Magnetic moments of Eu2LaPd4Zn4 (Immm)

The starting structure is that of La3Pd4Zn4 (Immm), with the La on one of its sites replaced by Eu.

Method
VASP relaxed the atoms and the lattice in PBE+U, with PBE PAW potentials (Zn, Pd, La, Eu), a 520 eV cutoff, Gaussian smearing of 0.1 eV, U = 6 eV on Eu f and 6×6×6 k-points along the computed cell's own vectors. The spins are collinear and spin–orbit coupling is left out, so no moment has an orbital part. An atom's moment is the part within a sphere round it, so the atoms' moments needn't add up to the cell's. In a test, a search of spin orders like the one below ended with antiparallel spins for three in four known antiferromagnets, and with parallel ones for seven in eight ferromagnets.

Computing times, on virtual CPUs of a shared Intel Xeon server
Method | k-points | Work | Runs | Total CPU time
PBE+U (VASP) | 6×6×6 | 1 cell of 11 atoms, relaxed | 7 | 140 h
A total includes any relaxation, mostly from another method's geometry, and further runs for band edges, spin states, other properties or references, whose cells and meshes can differ.

The PBE+U formation energy is against the pure elements, each relaxed by the same method, and has no fitted corrections. In a test on known compounds, such values lay typically 0.05 eV per atom from measured enthalpies, and over 0.18 in one case of ten. It doesn't show whether the crystal is stable against other compounds.

Results
Property | Method and value
Net spin moment of the 11-atom cell | PBE+U gives 14.33 μB
Formation energy | PBE+U gives −0.612 eV/atom
Volume | PBE+U gives 20.90 Å³ per atom

In PBE+U the state given has parallel spins, and no gap or one of under 0.1 eV. Its spins started with sizes of 7 μB on Eu. The crystal was first relaxed from a start with parallel spins, and one other pattern of signs was then tried at that geometry. The first state is the one given. The other had antiparallel spins that cancel, and lay 3 meV per atom of Eu above it. So small a difference leaves the true order open. The relaxation kept the symmetry of the atoms and their starting spins. Any distortions of under 0.02 Å were then averaged out.

Structure
The crystal is orthorhombic (Immm). Its 11-atom cell in extended XYZ format, in Å:
11
Lattice="-4.3214 0 0 0 7.3625 0 2.1607 -3.6813 -7.2247" pbc="T T T"
Zn 0 -1.409 -4.714
Zn 0 1.409 -4.714
Zn -2.161 2.272 -2.511
Zn -2.161 5.09 -2.511
Pd 0 3.681 -3.084
Pd -2.161 0 -4.141
Pd -2.161 5.905 0
Pd -2.161 1.458 0
La 0 3.681 0
Eu 0 0 -1.851
Eu -2.161 3.681 -5.374

Spin moments in μB, in the same order of atoms:
PBE+U: 0.01 0.01 0.01 0.01 0.00 0.00 −0.01 −0.01 0.01 6.72 6.72